Relaxed structures: InCuO

In InCuO, every Cu atom was replaced by Li or Ag. Each began in the structure of InCuO, and the atoms and the lattice relaxed within its symmetry.

InAgO (Cmme), unstable to distortion according to a learned potential, relaxed in PBEsol (VASP):
{"group": "Cmme", "cell": {"a": 6.788, "b": 8.679, "c": 3.65}, "sites": [["Ag", "4f", 0.25, 0.25, 0.5], ["In", "4c", 0, 0, 0], ["O", "4g", 0, 0.25, 0.8407]]}
